Computed properties of InLiO (Pma2)

This crystal was derived from InCuO (Pma2; itself made from Cu2O by substitution) by replacing Cu by Li.

rev-vdW-DF2: plane-wave DFT (VASP), gave the structure

Computing times, on virtual CPUs of a shared server
Method | k-points | One run
rev-vdW-DF2 (VASP) | 5×9×4 | 3 min on 4 CPUs
One run is the wall time to compute the 12-atom cell from scratch, at fixed geometry with those k-points, plus any analysis of its bands, orbitals and charges, which differs between methods.

The cell's proportions changed by 44% as it relaxed. A machine-learned potential finds that this structure, once disturbed, distorts and gains at least 49 meV per atom.

The crystal is orthorhombic (Pma2). Its primitive cell in POSCAR format:
InLiO
1.0
6.2525 0 0
0 3.1251 0
0 0 9.7252
O Li In
4 4 4
Direct
0.25 0.1083 0.9547
0.75 0.8917 0.9547
0.75 0.4435 0.6618
0.25 0.5565 0.6618
0.25 0.0539 0.7639
0 0.5 0.9385
0.5 0.5 0.9385
0.75 0.9461 0.7639
0.25 0.0492 0.1721
0.75 0.9508 0.1721
0.5 0.5 0.509
0 0.5 0.509

Formation energy (eV/atom): rev-vdW-DF2 gives −1.288
Volume per atom (Å³): rev-vdW-DF2 gives 15.84

It has no band gap in rev-vdW-DF2.